Orthorhombic Ta3NbRu4 from first principles

The starting structure is that of TaRu (P4/mmm), with 1/4 of the Ta replaced by Nb in one ordered arrangement.

How was it computed?
The geometry is from r2SCAN (VASP, 450 eV cutoff) under symmetry constraints. Values from PBEsol (Quantum ESPRESSO) and the machine-learned potential MACE-MPA-0 follow a separate relaxation.

Computing times, on virtual CPUs of a shared server
Method | k-points | One run
r2SCAN (VASP) | 12×6×5 | not given
r2SCAN (GPAW) | 12×6×5 | 6.3 min on 8 CPUs
PBEsol (Quantum ESPRESSO) | 12×6×5 | not given
MACE-MPA-0 | n/a | under 1 s on 1 CPU
One run is the wall time to compute the 8-atom cell from scratch, at fixed geometry with those k-points, plus any analysis of its bands, orbitals and charges, which differs between methods.

A machine-learned potential finds that this structure, once disturbed, distorts and gains at least 28 meV per atom. The density of states is a broadened average over interpolated bands, and can be 20% or more from the value at the Fermi level itself. The k-mesh alone can make changes of about 3% in the density of states, so its trend here is hardly resolved.

Where are the atoms?
data_Ta3NbRu4
_symmetry_space_group_name_H-M 'Pmmm'
_symmetry_Int_Tables_number 47
_cell_length_a 3.053
_cell_length_b 6.106
_cell_length_c 6.809
_cell_angle_alpha 90
_cell_angle_beta 90
_cell_angle_gamma 90
loop_
_atom_site_label
_atom_site_fract_x
_atom_site_fract_y
_atom_site_fract_z
Nb1 0.5 0.5 0.5
Ru1 0 0.249 0.2325
Ta1 0.5 0.5 0
Ta2 0.5 0 0.5
Ta3 0.5 0 0

What is known of its stability?
At 0 K, MACE-MPA-0 finds no imaginary vibration in a supercell of 16 atoms.

What does the calculation predict?
Property | r2SCAN | PBEsol | MACE-MPA-0
Formation energy (eV/atom) | −0.337 | −0.274 | −0.298
Volume per atom (Å³) | 15.87 | 15.52 | 16.19
Bulk modulus (GPa) | n/a | n/a | 211
Density of states at E_F (states/eV per atom) | 0.80 | 0.84 | n/a

It has no band gap in r2SCAN, and the states at the Fermi level are mainly Ru d and Ta d.